YPtSi2 (Cmcm)

The starting structure is a calculated one from the Open Quantum Materials Database.

Method
Structure relaxed by r2SCAN in the program VASP. Relaxed separately: the machine-learned potential PET-OMAD-S.

Computing times, on virtual CPUs of a shared Intel Xeon server
Method | k-points | One run
r2SCAN (VASP) | 8×8×8 | not given
r2SCAN (GPAW) | 8×8×8 | 5.4 min on 8 CPUs
r2SCAN+rVV10 (VASP) | 8×8×8 | not given
OFR2 (VASP) | 8×8×8 | not given
PET-OMAD-S | n/a | under 1 s on 1 CPU
One run is the wall time to compute the 8-atom cell from scratch, at fixed geometry with those k-points, plus any analysis of its bands, orbitals and charges, which differs between methods.

The density of states is a broadened average over interpolated bands, and can be 20% or more from the value at the Fermi level itself. The k-mesh alone can make changes of about 3% in the density of states, so its trend here is hardly resolved.

Structure
{"space_group": "Cmcm (No. 63)", "abc_angstrom": [4.115, 16.914, 4.15], "angles": [90, 90, 90], "sites": [["Si", "4c", 0, 0.5346, 0.25], ["Si", "4c", 0, 0.2505, 0.25], ["Y", "4c", 0, 0.1017, 0.75], ["Pt", "4c", 0, 0.6751, 0.25]]}

Stability
At 0 K, PET-OMAD-S finds no imaginary vibration in a supercell of 32 atoms.

Properties
Method | Formation energy (eV/atom) | Volume per atom (Å³) | Bulk modulus (GPa) | Density of states within 0.4 eV of E_F (states/eV per atom)
r2SCAN | −1.059 | 18.05 | n/a | 0.30
PET-OMAD-S | −1.049 | 17.71 | 127 | n/a

It has no band gap in r2SCAN. RPA@r2SCAN in the program VASP has no result, as it didn't converge within the allowed steps.